Relaxed structures: Mg2SnGeSe6

In Mg2SnGeSe6, every Sn atom was replaced by Si, Ti or Hf. Each began in the structure of Mg2SnGeSe6, and the atoms and the lattice relaxed within its symmetry.

Mg2SnGeSe6 (R3), relaxed in rMS-RPBEl (VASP):
{"group": "R3", "cell": {"a": 6.755, "c": 18.359}, "sites": [["Ge", "3a", 0, 0, 0.6557], ["Mg", "3a", 0, 0, 0.1451], ["Mg", "3a", 0, 0, 0.8574], ["Se", "9b", 0.0116, 0.3712, 0.9166], ["Se", "9b", 0.0431, 0.6709, 0.4154], ["Sn", "3a", 0, 0, 0.3458]]}

Mg2SnGeSe6 (R3), relaxed in HSE12s (our DFT code):
{"group": "R3", "cell": {"a": 6.665, "c": 18.123}, "sites": [["Ge", "3a", 0, 0, 0.345], ["Mg", "3a", 0, 0, 0.1416], ["Mg", "3a", 0, 0, 0.856], ["Se", "9b", 0.0045, 0.7097, 0.2515], ["Se", "9b", 0.0376, 0.3436, 0.4165], ["Sn", "3a", 0, 0, 0.6534]]}

Mg2SnGeSe6 (R3), relaxed in vdW-DF-cx (SIESTA):
{"group": "R3", "cell": {"a": 6.804, "c": 18.153}, "sites": [["Ge", "3a", 0, 0, 0.3454], ["Mg", "3a", 0, 0, 0.1392], ["Mg", "3a", 0, 0, 0.8576], ["Se", "9b", 0.0042, 0.709, 0.2491], ["Se", "9b", 0.0388, 0.3458, 0.4192], ["Sn", "3a", 0, 0, 0.653]]}

Mg2SiGeSe6 (R3), relaxed in PBEsol (our DFT code):
{"group": "R3", "cell": {"a": 6.461, "c": 17.914}, "sites": [["Ge", "3a", 0, 0, 0.3422], ["Mg", "3a", 0, 0, 0.1441], ["Mg", "3a", 0, 0, 0.8595], ["Se", "9b", 0.008, 0.6323, 0.9191], ["Se", "9b", 0.0468, 0.3638, 0.4128], ["Si", "3a", 0, 0, 0.6586]]}

Mg2SiGeSe6 (R3), relaxed in HSE06 (our DFT code):
{"group": "R3", "cell": {"a": 6.46, "c": 18.008}, "sites": [["Ge", "3a", 0, 0, 0.3418], ["Mg", "3a", 0, 0, 0.1437], ["Mg", "3a", 0, 0, 0.8592], ["Se", "9b", 0.0083, 0.6328, 0.9202], ["Se", "9b", 0.0463, 0.362, 0.4119], ["Si", "3a", 0, 0, 0.6591]]}

Mg2SiGeSe6 (R3), relaxed in HSE12s (our DFT code):
{"group": "R3", "cell": {"a": 6.446, "c": 17.98}, "sites": [["Ge", "3a", 0, 0, 0.6581], ["Mg", "3a", 0, 0, 0.1406], ["Mg", "3a", 0, 0, 0.8565], ["Se", "9b", 0.018, 0.3049, 0.255], ["Se", "9b", 0.0423, 0.7007, 0.4129], ["Si", "3a", 0, 0, 0.341]]}

Mg2SiGeSe6 (R3), relaxed in vdW-DF-cx (SIESTA):
{"group": "R3", "cell": {"a": 6.572, "c": 18.068}, "sites": [["Ge", "3a", 0, 0, 0.3417], ["Mg", "3a", 0, 0, 0.1431], ["Mg", "3a", 0, 0, 0.8609], ["Se", "9b", 0.0058, 0.6314, 0.9181], ["Se", "9b", 0.0457, 0.3634, 0.4136], ["Si", "3a", 0, 0, 0.6591]]}

Mg2TiGeSe6 (R3), relaxed in r2SCAN (our DFT code):
{"group": "R3", "cell": {"a": 6.579, "c": 18.076}, "sites": [["Ge", "3a", 0, 0, 0.6558], ["Mg", "3a", 0, 0, 0.1444], ["Mg", "3a", 0, 0, 0.8516], ["Se", "9b", 0.018, 0.3144, 0.2537], ["Se", "9b", 0.0391, 0.691, 0.4146], ["Ti", "3a", 0, 0, 0.3433]]}

Mg2TiGeSe6 (R3), relaxed in PBEsol (our DFT code):
{"group": "R3", "cell": {"a": 6.548, "c": 17.928}, "sites": [["Ge", "3a", 0, 0, 0.3453], ["Mg", "3a", 0, 0, 0.148], ["Mg", "3a", 0, 0, 0.8564], ["Se", "9b", 0.0137, 0.6392, 0.9183], ["Se", "9b", 0.0393, 0.3552, 0.4132], ["Ti", "3a", 0, 0, 0.6557]]}

Mg2TiGeSe6 (R3), relaxed in rMS-RPBEl (VASP):
{"group": "R3", "cell": {"a": 6.631, "c": 18.226}, "sites": [["Ge", "3a", 0, 0, 0.659], ["Mg", "3a", 0, 0, 0.1436], ["Mg", "3a", 0, 0, 0.8514], ["Se", "9b", 0.0181, 0.3716, 0.9207], ["Se", "9b", 0.0408, 0.693, 0.4144], ["Ti", "3a", 0, 0, 0.3406]]}

Mg2TiGeSe6 (R3), relaxed in HSE06 (our DFT code):
{"group": "R3", "cell": {"a": 6.564, "c": 18.026}, "sites": [["Ge", "3a", 0, 0, 0.6564], ["Mg", "3a", 0, 0, 0.143], ["Mg", "3a", 0, 0, 0.853], ["Se", "9b", 0.0187, 0.3729, 0.9207], ["Se", "9b", 0.0418, 0.6919, 0.4142], ["Ti", "3a", 0, 0, 0.3429]]}

Mg2TiGeSe6 (R3), relaxed in HSE12s (our DFT code):
{"group": "R3", "cell": {"a": 6.553, "c": 18.004}, "sites": [["Ge", "3a", 0, 0, 0.6571], ["Mg", "3a", 0, 0, 0.1424], ["Mg", "3a", 0, 0, 0.8535], ["Se", "9b", 0.0178, 0.373, 0.9207], ["Se", "9b", 0.0423, 0.692, 0.4142], ["Ti", "3a", 0, 0, 0.3423]]}

Mg2TiGeSe6 (R3), relaxed in vdW-DF-cx (SIESTA):
{"group": "R3", "cell": {"a": 6.637, "c": 18.108}, "sites": [["Ge", "3a", 0, 0, 0.6555], ["Mg", "3a", 0, 0, 0.1429], ["Mg", "3a", 0, 0, 0.8512], ["Se", "9b", 0.0141, 0.3109, 0.2531], ["Se", "9b", 0.0381, 0.6962, 0.416], ["Ti", "3a", 0, 0, 0.3428]]}

Mg2HfGeSe6 (R3), relaxed in PBEsol (our DFT code):
{"group": "R3", "cell": {"a": 6.657, "c": 18.056}, "sites": [["Ge", "3a", 0, 0, 0.3435], ["Hf", "3a", 0, 0, 0.6567], ["Mg", "3a", 0, 0, 0.1475], ["Mg", "3a", 0, 0, 0.8553], ["Se", "9b", 0.0142, 0.7061, 0.2503], ["Se", "9b", 0.0337, 0.3452, 0.4153]]}

Mg2HfGeSe6 (R3), relaxed in rMS-RPBEl (VASP):
{"group": "R3", "cell": {"a": 6.732, "c": 18.372}, "sites": [["Ge", "3a", 0, 0, 0.3425], ["Hf", "3a", 0, 0, 0.6575], ["Mg", "3a", 0, 0, 0.1485], ["Mg", "3a", 0, 0, 0.8553], ["Se", "9b", 0.0142, 0.7065, 0.2513], ["Se", "9b", 0.0341, 0.3453, 0.4142]]}

Mg2HfGeSe6 (R3), relaxed in HSE06 (our DFT code):
{"group": "R3", "cell": {"a": 6.679, "c": 18.164}, "sites": [["Ge", "3a", 0, 0, 0.6564], ["Hf", "3a", 0, 0, 0.3438], ["Mg", "3a", 0, 0, 0.1439], ["Mg", "3a", 0, 0, 0.8533], ["Se", "9b", 0.0095, 0.3673, 0.9186], ["Se", "9b", 0.0404, 0.6776, 0.4156]]}

Mg2HfGeSe6 (R3), relaxed in HSE12s (our DFT code):
{"group": "R3", "cell": {"a": 6.672, "c": 18.131}, "sites": [["Ge", "3a", 0, 0, 0.6564], ["Hf", "3a", 0, 0, 0.3439], ["Mg", "3a", 0, 0, 0.1435], ["Mg", "3a", 0, 0, 0.8537], ["Se", "9b", 0.0088, 0.3674, 0.9187], ["Se", "9b", 0.0406, 0.677, 0.4155]]}

Mg2HfGeSe6 (R3), relaxed in vdW-DF-cx (SIESTA):
{"group": "R3", "cell": {"a": 6.733, "c": 18.255}, "sites": [["Ge", "3a", 0, 0, 0.6566], ["Hf", "3a", 0, 0, 0.3425], ["Mg", "3a", 0, 0, 0.1435], ["Mg", "3a", 0, 0, 0.8521], ["Se", "9b", 0.015, 0.366, 0.918], ["Se", "9b", 0.0373, 0.685, 0.4171]]}
